Relaxed structures: GaB2N2P

In GaB2N2P, every P atom was replaced by As or Sb. Each began in the structure of GaB2N2P, and the atoms and the lattice relaxed within its symmetry.

GaB2N2Sb (P3m1), unstable to distortion according to a learned potential, relaxed in PBEsol (Quantum ESPRESSO):
{"group": "P3m1", "cell": {"a": 3.181, "c": 7.971}, "sites": [["B", "1b", "1/3", "2/3", 0.0383], ["B", "1c", "2/3", "1/3", 0.6116], ["Ga", "1a", 0, 0, 0.3357], ["N", "1a", 0, 0, 0.091], ["N", "1c", "2/3", "1/3", 0.4216], ["Sb", "1b", "1/3", "2/3", 0.7519]]}
